Relaxed structures: TiCu

The crystal structure of TiCu was changed from C2/m to P4/mmm or CsCl type. The composition was held, and the atoms and the lattice relaxed within each structure's symmetry.

TiCu (P4/mmm), spin-polarized, unstable to distortion according to a learned potential, relaxed in PBE (VASP):
{"group": "P4/mmm", "cell": {"a": 3.07, "c": 3.117}, "sites": [["Cu", "1a", 0, 0, 0], ["Ti", "1d", 0.5, 0.5, 0.5]]}

TiCu (Pm-3m), spin-polarized, unstable to distortion according to a learned potential, relaxed in PBE (VASP):
{"group": "Pm-3m", "cell": {"a": 3.086}, "sites": [["Cu", "1b", 0.5, 0.5, 0.5], ["Ti", "1a", 0, 0, 0]]}
